Monoclinic Zn2F3I from first principles

Zn2F3I was built from Be2Cl3I (Cm) by replacing Cl by F, then replacing Be by Zn.

We optimised the atoms and lattice with plane-wave HSE06+D3 in VASP, keeping the symmetry. For comparison we relaxed it with r2SCAN+D3(BJ) (our DFT code).

Computing times, on virtual CPUs of a shared AMD EPYC server
Method | k-points | One run
HSE06+D3 (VASP) | 3×3×3 | not given
r2SCAN+D3(BJ) (our DFT code) | 8×8×8 | 2 min on 1 CPU
r2SCAN+rVV10 (our DFT code) | 8×8×8 | 72 s on 1 CPU
DD-RSH-CAM (VASP) | 3×3×3 | not given
HSE06+BSE (VASP) | 5×5×5 | not given
One run is the wall time to compute the 6-atom cell from scratch, at fixed geometry with those k-points, plus any analysis of its bands, orbitals and charges, which differs between methods. One run of DD-RSH-CAM (VASP) leaves out the run for its permittivity. Semilocal runs correct the energies, forces and stresses of HSE06+D3 (VASP) for a coarse k-mesh, and a single run's time leaves them out. The time of a method with +BSE in its name includes its semilocal bands and screening, but not the run whose gap it borrows.

The cell's proportions changed by 36% as it relaxed. A machine-learned potential finds that this structure, once disturbed, distorts and gains at least 41 meV per atom. Spin-orbit coupling is left out of the properties listed below, though the crystal holds I. The formation energy's elemental references include the I2 molecule. HSE06+D3 (VASP): In tests on layered crystals, this functional mostly had a layer's own lattice within 1%, but put the layers 2 to 3% too far apart. The HSE06+D3 k-mesh is coarse, which can put its gap about 0.1 eV off.

The crystal is monoclinic (Cm). Its primitive cell in JSON:
{"lattice_angstrom": [[5.7576, -2.9403, 0.6194], [5.7576, 2.9403, 0.6194], [-1.8904, 0.0, 4.008]], "species": ["Zn", "Zn", "F", "F", "F", "I"], "fractional": [[0.7525, 0.2433, 0.9933], [0.2433, 0.7525, 0.9933], [0.9064, 0.9064, 0.1033], [0.404, 0.404, 0.7555], [0.0642, 0.0642, 0.8047], [0.6506, 0.6506, 0.4124]]}

Property | Method and value
Band gap (eV) | HSE06+D3 gives 4.33, r2SCAN+D3(BJ) gives 3.53
Formation energy (eV/atom) | r2SCAN+D3(BJ) gives −1.937
Volume per atom (Å³) | HSE06+D3 gives 23.76, r2SCAN+D3(BJ) gives 21.66
Harmonic-mean electron mass (m_e) | r2SCAN+D3(BJ) gives 0.438

In HSE06+D3 the gap is direct; the valence edge is mainly I p. The hybrid DD-RSH-CAM in the program VASP disagrees on the band gap, giving 6.51 eV. Excitons were added by the Bethe-Salpeter equation (HSE06+BSE, in VASP), on r2SCAN bands moved rigidly to the gap of HSE06+D3. In tests, such excitons' binding energies lay 10 to 90% above those of published calculations. The ions are held still. In a polar crystal their screening weakens the real binding, at times severalfold if it is well under 1 eV. The equation's k-mesh and limited bands can put its refractive index 5% off, or 10% near the absorption edge. HSE06's gap is often 1 to 3 eV too narrow in a wide-gap crystal, and about 1 eV in a thin film, which puts the excitons too low by as much, and an index up to 15% too high. In HSE06+BSE, the lowest direct exciton's binding energy is 1.12 eV, the lowest bright exciton's energy is 3.22 eV and the mean refractive index at 589 nm is 1.78. The binding energy counts from the smallest direct gap, and that exciton is bright.

At 0 K, HSE06+D3 finds no imaginary vibration at the zone centre, though rVV10 in our DFT code finds it unstable, with imaginary vibration at the zone centre (down to 28i cm⁻¹).